Relaxed structures: Hf6PtIn2

One point defect at a time was put into Hf6PtIn2: Hf vacancy (14-fold site); In interstitial; B interstitial. The perfect cell has 27 atoms. Its lattice was held, and the atoms relaxed.

A neutral Hf vacancy (14-fold site) in Hf6PtIn2 (P-62m), 27-atom cell, relaxed in r2SCAN:
{"group": "Amm2", "cell": {"a": 10.249, "b": 13.972, "c": 8.067}, "sites": [["Hf", "2a", 0, 0, 0.3923], ["Hf", "4c", 0.156, 0, 0.7406], ["Hf", "4c", 0.3357, 0, 0.3913], ["Hf", "4d", 0, 0.1983, 0.8048], ["Hf", "4e", 0.5, 0.1279, 0.1394], ["Hf", "8f", 0.1714, 0.1254, 0.1273], ["Hf", "8f", 0.3365, 0.1869, 0.8086], ["In", "4e", 0.5, 0.1677, 0.5041], ["In", "8f", 0.1731, 0.1681, 0.5], ["Pt", "2a", 0, 0, 0.0023], ["Pt", "4c", 0.3421, 0, 0.9809]]}

A neutral Hf vacancy (14-fold site) in Hf6PtIn2 (P-62m), 27-atom cell, relaxed in PBEsol:
{"group": "Amm2", "cell": {"a": 10.133, "b": 13.876, "c": 8.012}, "sites": [["Hf", "2a", 0, 0, 0.3904], ["Hf", "4c", 0.1568, 0, 0.7388], ["Hf", "4c", 0.3356, 0, 0.3886], ["Hf", "4d", 0, 0.1976, 0.805], ["Hf", "4e", 0.5, 0.1298, 0.1405], ["Hf", "8f", 0.1719, 0.1263, 0.1282], ["Hf", "8f", 0.337, 0.1865, 0.81], ["In", "4e", 0.5, 0.1666, 0.505], ["In", "8f", 0.173, 0.1682, 0.4998], ["Pt", "2a", 0, 0, 0.0013], ["Pt", "4c", 0.3438, 0, 0.9804]]}

A neutral In interstitial in Hf6PtIn2 (P-62m), 27-atom cell, relaxed in r2SCAN:
{"group": "P-6", "cell": {"a": 8.067, "c": 10.249}, "sites": [["Hf", "3j", 0.2817, 0.2658, 0], ["Hf", "3k", 0.0128, 0.3763, 0.5], ["Hf", "6l", 0.0403, 0.4014, 0.1775], ["Hf", "6l", 0.2603, 0.2487, 0.3252], ["In", "1c", "1/3", "2/3", 0], ["In", "2h", "1/3", "2/3", 0.3533], ["In", "2i", "2/3", "1/3", 0.1224], ["In", "2i", "2/3", "1/3", 0.3712], ["Pt", "1b", 0, 0, 0.5], ["Pt", "2g", 0, 0, 0.1533]]}

A neutral In interstitial in Hf6PtIn2 (P-62m), 27-atom cell, relaxed in PBEsol:
{"group": "P-6", "cell": {"a": 8.012, "c": 10.133}, "sites": [["Hf", "3j", 0.2862, 0.2696, 0], ["Hf", "3k", 0.0132, 0.3711, 0.5], ["Hf", "6l", 0.0409, 0.3995, 0.1777], ["Hf", "6l", 0.2625, 0.2495, 0.323], ["In", "1c", "1/3", "2/3", 0], ["In", "2h", "1/3", "2/3", 0.3541], ["In", "2i", "2/3", "1/3", 0.1231], ["In", "2i", "2/3", "1/3", 0.3721], ["Pt", "1b", 0, 0, 0.5], ["Pt", "2g", 0, 0, 0.151]]}

A neutral B interstitial in Hf6PtIn2 (P-62m), 27-atom cell, relaxed in r2SCAN:
28
Lattice="8.0668 0 0 -4.0334 6.9861 0 0 0 10.2493" pbc="T T T"
Pt 0.013 0.041 0
Hf 3.198 0.009 0
Hf -1.471 2.709 0
B 4.582 3.727 0
Hf 2.357 4.255 0
Hf 6.006 0.003 1.71
Hf 1.038 1.803 1.735
Hf -2.988 5.192 1.723
In 4.038 2.321 1.78
In -0.013 4.665 1.752
Hf 3.16 0.011 3.394
Pt 4.036 6.976 3.429
Hf -1.559 2.727 3.487
Hf 2.419 4.254 3.467
Hf 5.984 0 5.125
Hf 1.028 1.809 5.125
In 4.017 2.309 5.125
In -0.026 4.693 5.125
Hf 5.059 5.177 5.125
Hf -1.559 2.727 6.762
Hf 2.419 4.254 6.782
Pt 4.036 6.976 6.82
Hf 3.16 0.011 6.855
Hf 6.006 0.003 8.539
Hf 1.038 1.803 8.514
In 4.038 2.321 8.469
In -0.013 4.665 8.498
Hf -2.988 5.192 8.527

A neutral B interstitial in Hf6PtIn2 (P-62m), 27-atom cell, relaxed in PBEsol:
28
Lattice="8.0115 0 0 -4.0058 6.9382 0 0 0 10.1331" pbc="T T T"
Pt 0.013 0.035 0
Hf 3.167 0.005 0
Hf -1.448 2.676 0
B 4.556 3.705 0
Hf 2.336 4.234 0
Hf 1.043 1.804 1.714
In -0.016 4.63 1.735
Hf -2.954 5.152 1.715
Hf 1.943 6.936 1.688
In 4.013 2.305 1.756
Hf 3.127 0.016 3.357
Hf -1.544 2.695 3.446
Hf 2.408 4.231 3.424
Pt 4.003 6.932 3.398
Hf 1.03 1.817 5.067
In 3.99 2.296 5.067
In -0.028 4.661 5.067
Hf 5.034 5.126 5.067
Hf 1.912 6.937 5.067
Hf -1.544 2.695 6.687
Hf 2.408 4.231 6.709
Pt 4.003 6.932 6.735
Hf 3.127 0.016 6.776
Hf 1.043 1.804 8.419
In 4.013 2.305 8.377
In -0.016 4.63 8.398
Hf -2.954 5.152 8.418
Hf 1.943 6.936 8.445
